Relaxed structures: K2OsO2Cl4

Films of K2OsO2Cl4 with (101) faces were cut to different thicknesses. Each has the bulk's composition, and bare surfaces. The in-plane lattice was held at the bulk's, and all atoms relaxed.

The (101) surface of K2OsO2Cl4 (I4/mmm), 5.4 Å film, relaxed in HSE06:
9
Lattice="6.7074 -0.0232 0 -2.8986 6.0488 0 0 0 15.7122" pbc="T T F"
Cl 2.659 0.529 6.384
Cl 4.472 3.397 6.384
K 6.045 0.395 6.882
O 1.585 3.215 7.048
Os 2.869 2.403 7.856
O 4.154 1.591 8.664
K -0.307 4.41 8.83
Cl 1.267 1.409 9.329
Cl 3.08 4.277 9.329

The (101) surface of K2OsO2Cl4 (I4/mmm), 5.4 Å film, relaxed in PBEsol:
9
Lattice="6.5508 0 0 -2.8105 5.9173 0 0 0 15.7122" pbc="T T F"
Cl 2.626 0.481 6.402
Cl 4.433 3.339 6.402
K 5.914 0.402 6.87
O 1.527 3.175 7.006
Os 2.81 2.364 7.856
O 4.094 1.553 8.707
K -0.293 4.326 8.842
Cl 1.188 1.39 9.31
Cl 2.995 4.248 9.31

The (101) surface of K2OsO2Cl4 (I4/mmm), 5.4 Å film, relaxed in r2SCAN:
9
Lattice="6.5758 0.01 0 -2.8121 5.9441 0 0 0 15.7122" pbc="T T F"
Cl 2.638 0.487 6.392
Cl 4.456 3.362 6.392
K 5.934 0.416 6.847
O 1.544 3.191 7.012
Os 2.825 2.381 7.856
O 4.106 1.571 8.7
K -0.285 4.346 8.865
Cl 1.194 1.4 9.321
Cl 3.011 4.275 9.321

The (101) surface of K2OsO2Cl4 (I4/mmm), 10.8 Å film, relaxed in HSE06:
18
Lattice="6.7074 -0.0232 0 -2.8986 6.0488 0 0 0 21.1367" pbc="T T F"
Cl 2.519 0.625 6.27
Cl 4.325 3.482 6.27
K 5.908 0.482 6.823
O 1.424 3.316 7.021
Os 2.749 2.479 7.73
O 4.012 1.681 8.585
K -0.442 4.496 8.995
Cl 1.162 1.475 9.242
Cl 2.975 4.344 9.242
Cl -1.075 2.888 11.894
Cl 0.739 5.757 11.894
K 2.343 2.736 12.142
O -2.112 5.551 12.552
Os -0.848 4.753 13.407
O 0.476 3.916 14.115
K 5.598 0.678 14.313
Cl 2.28 0.559 14.867
Cl 4.282 3.727 14.867

The (101) surface of K2OsO2Cl4 (I4/mmm), 10.8 Å film, relaxed in PBEsol:
18
Lattice="6.5508 0 0 -2.8105 5.9173 0 0 0 21.1367" pbc="T T F"
Cl 2.531 0.544 6.373
Cl 4.335 3.398 6.373
K 5.814 0.466 6.88
O 1.412 3.248 7.042
Os 2.73 2.415 7.813
O 3.992 1.617 8.708
K -0.398 4.392 9.018
Cl 1.118 1.435 9.297
Cl 2.924 4.292 9.297
Cl -1.043 2.801 11.839
Cl 0.763 5.658 11.839
K 2.278 2.701 12.119
O -2.111 5.475 12.428
Os -0.85 4.678 13.324
O 0.468 3.845 14.094
K 5.428 0.71 14.257
Cl 2.16 0.632 14.764
Cl 4.096 3.695 14.764

The (101) surface of K2OsO2Cl4 (I4/mmm), 10.8 Å film, relaxed in r2SCAN:
18
Lattice="6.5758 0.01 0 -2.8121 5.9441 0 0 0 21.1367" pbc="T T F"
Cl 2.584 0.523 6.363
Cl 4.4 3.396 6.363
K 5.87 0.456 6.848
O 1.47 3.237 7.022
Os 2.776 2.412 7.808
O 4.033 1.617 8.703
K -0.363 4.396 9.003
Cl 1.143 1.434 9.296
Cl 2.959 4.306 9.296
Cl -1.061 2.827 11.841
Cl 0.755 5.699 11.841
K 2.261 2.737 12.133
O -2.134 5.516 12.434
Os -0.878 4.721 13.328
O 0.429 3.896 14.115
K 5.416 0.743 14.289
Cl 2.127 0.666 14.773
Cl 4.074 3.747 14.773

The (101) surface of K2OsO2Cl4 (I4/mmm), 16.3 Å film, relaxed in HSE06:
27
Lattice="6.7074 -0.0232 0 -2.8986 6.0488 0 0 0 26.5611" pbc="T T F"
Cl 2.411 0.692 6.185
Cl 4.218 3.551 6.185
K 5.801 0.55 6.734
O 1.319 3.383 6.93
Os 2.64 2.548 7.646
O 3.906 1.748 8.497
K -0.55 4.565 8.887
Cl 1.053 1.545 9.157
Cl 2.865 4.412 9.157
Cl -1.204 2.977 11.79
Cl 0.603 5.836 11.79
K 2.208 2.821 12.077
O -2.269 5.651 12.509
Os -0.969 4.829 13.281
O 0.331 4.007 14.052
K 5.461 0.765 14.484
Cl 2.165 0.632 14.772
Cl 4.167 3.799 14.772
Cl -0.092 2.064 17.404
Cl 1.905 5.223 17.404
K -1.387 5.094 17.674
O 3.762 1.838 18.064
Os 5.028 1.038 18.915
O 6.35 0.203 19.631
K 1.867 3.036 19.827
Cl 3.45 0.036 20.376
Cl 5.257 2.894 20.376

The (101) surface of K2OsO2Cl4 (I4/mmm), 16.3 Å film, relaxed in PBEsol:
27
Lattice="6.5508 0 0 -2.8105 5.9173 0 0 0 26.5611" pbc="T T F"
Cl 2.5 0.562 6.38
Cl 4.306 3.418 6.38
K 5.781 0.487 6.875
O 1.385 3.266 7.029
Os 2.694 2.438 7.819
O 3.959 1.638 8.709
K -0.436 4.416 8.998
Cl 1.077 1.464 9.298
Cl 2.88 4.316 9.298
Cl -1.122 2.854 11.82
Cl 0.681 5.706 11.82
K 2.186 2.759 12.129
O -2.22 5.544 12.444
Os -0.93 4.729 13.281
O 0.36 3.913 14.117
K 5.315 0.781 14.433
Cl 2.073 0.686 14.741
Cl 4.01 3.751 14.741
Cl -0.127 2.076 17.263
Cl 1.811 5.141 17.263
K -1.424 5.041 17.563
O 3.543 1.902 17.852
Os 4.807 1.102 18.743
O 6.117 0.274 19.533
K 1.72 3.053 19.687
Cl 3.196 0.122 20.181
Cl 5.001 2.978 20.181

The (101) surface of K2OsO2Cl4 (I4/mmm), 16.3 Å film, relaxed in r2SCAN:
27
Lattice="6.5758 0.01 0 -2.8121 5.9441 0 0 0 26.5611" pbc="T T F"
Cl 2.53 0.557 6.348
Cl 4.346 3.43 6.348
K 5.818 0.489 6.835
O 1.418 3.271 7.009
Os 2.724 2.445 7.795
O 3.983 1.649 8.686
K -0.413 4.427 8.981
Cl 1.094 1.465 9.283
Cl 2.91 4.337 9.283
Cl -1.112 2.86 11.817
Cl 0.703 5.731 11.817
K 2.2 2.776 12.126
O -2.207 5.562 12.436
Os -0.926 4.752 13.281
O 0.355 3.942 14.126
K 5.336 0.794 14.435
Cl 2.071 0.7 14.744
Cl 4.02 3.783 14.744
Cl -0.134 2.095 17.278
Cl 1.814 5.177 17.278
K -1.44 5.077 17.58
O 3.552 1.921 17.875
Os 4.811 1.125 18.766
O 6.118 0.299 19.552
K 1.718 3.081 19.726
Cl 3.19 0.14 20.213
Cl 5.005 3.013 20.213

The (101) surface of K2OsO2Cl4 (I4/mmm), 21.7 Å film, relaxed in HSE06:
36
Lattice="6.7074 -0.0232 0 -2.8986 6.0488 0 0 0 31.9856" pbc="T T F"
Cl 2.324 0.747 6.1
Cl 4.131 3.606 6.1
K 5.713 0.606 6.647
O 1.23 3.439 6.843
Os 2.552 2.604 7.56
O 3.816 1.804 8.412
K -0.64 4.621 8.805
Cl 0.963 1.602 9.07
Cl 2.775 4.469 9.07
Cl -1.298 3.035 11.709
Cl 0.511 5.896 11.709
K 2.114 2.88 11.987
O -2.36 5.708 12.413
Os -1.066 4.891 13.201
O 0.236 4.067 13.966
K 5.361 0.828 14.369
Cl 2.062 0.695 14.688
Cl 4.066 3.865 14.688
Cl -0.236 2.147 17.298
Cl 1.768 5.317 17.298
K -1.531 5.185 17.616
O 3.594 1.945 18.019
Os 4.896 1.122 18.785
O 6.19 0.304 19.572
K 1.716 3.132 19.998
Cl 3.319 0.116 20.276
Cl 5.128 2.978 20.276
Cl 1.055 1.543 22.916
Cl 2.867 4.41 22.916
K 4.47 1.391 23.181
O 0.014 4.208 23.574
Os 1.278 3.408 24.426
O 2.6 2.573 25.143
K -1.883 5.407 25.338
Cl -0.301 2.406 25.886
Cl 1.506 5.265 25.886

The (101) surface of K2OsO2Cl4 (I4/mmm), 21.7 Å film, relaxed in PBEsol:
36
Lattice="6.5508 0 0 -2.8105 5.9173 0 0 0 31.9856" pbc="T T F"
Cl 2.362 0.65 6.348
Cl 4.167 3.504 6.348
K 5.648 0.57 6.854
O 1.246 3.353 7.016
Os 2.563 2.521 7.79
O 3.829 1.721 8.678
K -0.563 4.497 8.981
Cl 0.952 1.541 9.276
Cl 2.757 4.396 9.276
Cl -1.226 2.919 11.8
Cl 0.578 5.772 11.8
K 2.09 2.82 12.108
O -2.316 5.605 12.451
Os -1.018 4.784 13.269
O 0.28 3.964 14.088
K 5.236 0.831 14.421
Cl 2.002 0.732 14.738
Cl 3.938 3.795 14.738
Cl -0.177 2.109 17.248
Cl 1.759 5.172 17.248
K -1.475 5.073 17.565
O 3.481 1.941 17.898
Os 4.779 1.12 18.717
O 6.077 0.299 19.534
K 1.671 3.085 19.877
Cl 3.183 0.132 20.186
Cl 4.987 2.985 20.186
Cl 1.004 1.509 22.71
Cl 2.809 4.363 22.71
K 4.324 1.408 23.005
O -0.068 4.184 23.307
Os 1.198 3.383 24.195
O 2.515 2.551 24.97
K -1.887 5.334 25.131
Cl -0.406 2.4 25.638
Cl 1.399 5.254 25.638

The (101) surface of K2OsO2Cl4 (I4/mmm), 21.7 Å film, relaxed in r2SCAN:
36
Lattice="6.5758 0.01 0 -2.8121 5.9441 0 0 0 31.9856" pbc="T T F"
Cl 2.478 0.59 6.312
Cl 4.294 3.463 6.312
K 5.766 0.522 6.796
O 1.365 3.303 6.974
Os 2.672 2.477 7.759
O 3.932 1.681 8.649
K -0.464 4.46 8.95
Cl 1.043 1.498 9.249
Cl 2.858 4.369 9.249
Cl -1.161 2.891 11.793
Cl 0.654 5.762 11.793
K 2.154 2.805 12.1
O -2.253 5.591 12.415
Os -0.973 4.782 13.261
O 0.312 3.969 14.097
K 5.29 0.823 14.404
Cl 2.026 0.727 14.727
Cl 3.977 3.812 14.727
Cl -0.192 2.129 17.259
Cl 1.758 5.214 17.259
K -1.506 5.118 17.581
O 3.472 1.972 17.889
Os 4.757 1.159 18.724
O 6.038 0.35 19.57
K 1.631 3.136 19.885
Cl 3.131 0.179 20.192
Cl 4.945 3.05 20.192
Cl 0.926 1.572 22.736
Cl 2.742 4.443 22.736
K 4.249 1.481 23.035
O -0.147 4.26 23.337
Os 1.112 3.464 24.226
O 2.419 2.638 25.011
K -1.981 5.419 25.189
Cl -0.509 2.478 25.674
Cl 1.307 5.351 25.674
